Crystal record: ZrTiNbN3 (C2/c)

The starting structure is that of TiN (Fm-3m), with 1/3 of the Ti replaced by Nb and 1/3 of the Ti replaced by Zr in one ordered arrangement.

Method
r2SCAN: meta-GGA DFT (our DFT code), gave the structure
HSE06: hybrid DFT (our DFT code), at the r2SCAN geometry
PBEsol: plane-wave DFT (our DFT code), relaxed for itself
SevenNet-0: machine-learned potential, relaxed for itself

Computing times, on virtual CPUs of a shared AMD EPYC server
Method | k-points | One run
r2SCAN (our DFT code) | 8×8×7 | 83 s on 1 CPU
r2SCAN (VASP) | 8×8×7 | not given
PBEsol (our DFT code) | 8×8×7 | 56 s on 1 CPU
r2SCAN+D3(BJ)+SOC (our DFT code) | 8×8×7 | 1.8 min on 4 CPUs
HSE06 (our DFT code) | 8×8×7 | 2.6 min on 8 CPUs
HSE12s (our DFT code) | 8×8×7 | 1.7 min on 8 CPUs
SevenNet-0 | n/a | under 1 s on 1 CPU
PBEsol+DMFT (w2dynamics) | 6×8×8 | not given
One run is the wall time to compute the 12-atom cell from scratch, at fixed geometry with those k-points, plus any analysis of its bands, orbitals and charges, which differs between methods. DMFT's k-points and times are for primitive cells, which can have fewer atoms, and one run covers its bands and all the iterations of its loop.

HSE06 tends to make a metal's bands too wide and its moments too large, so a GGA is often nearer to measurement. The density of states is a broadened average over interpolated bands, and can be 20% or more from the value at the Fermi level itself.

Properties
Formation energy (eV/atom): r2SCAN gives −1.651, PBEsol gives −1.657, SevenNet-0 gives −1.478
Volume per atom (Å³): r2SCAN gives 10.79, PBEsol gives 10.56, SevenNet-0 gives 11.06
Bulk modulus (GPa): SevenNet-0 gives 278
Density of states within 0.4 eV of E_F (states/eV per atom): r2SCAN gives 0.41, HSE06 gives 0.33, PBEsol gives 0.41
Highest phonon at Γ (cm⁻¹): PBEsol gives 614, SevenNet-0 gives 524

It has no band gap in r2SCAN, and the states at the Fermi level are mainly Ti d and Nb d. It has none in HSE06 or HSE12s either. Dynamical mean-field theory (PBEsol+DMFT in w2dynamics; U = 3.1 eV and J = 0.48 eV on Nb d; U = 4.6 eV and J = 0.57 eV on Ti d; a static U of 6 eV on N p) describes the paramagnet at 600 K. Such results depend on U and J, and some true Mott insulators stay metals. The paramagnet is a Fermi liquid. It has a mass enhancement of 1.1 and no large unscreened d moment.

Stability
At 0 K, PBEsol finds it unstable, with imaginary vibration at the zone centre (down to 75i cm⁻¹).

Structure
The crystal is monoclinic (C2/c). Its primitive cell in fractional coordinates:
a, b, c = 5.429, 5.429, 5.395 Å; α, β, γ = 99.43°, 99.43°, 120.41°
N 0.1576 0.3158 0.9993
N 0 0.5 0.5
N 0.8424 0.6842 0.0007
N 0.6842 0.8424 0.5007
N 0.5 0 0
N 0.3158 0.1576 0.4993
Ti 0.0876 0.9124 0.75
Ti 0.9124 0.0876 0.25
Zr 0.5855 0.4145 0.25
Zr 0.4145 0.5855 0.75
Nb 0.7529 0.2471 0.75
Nb 0.2471 0.7529 0.25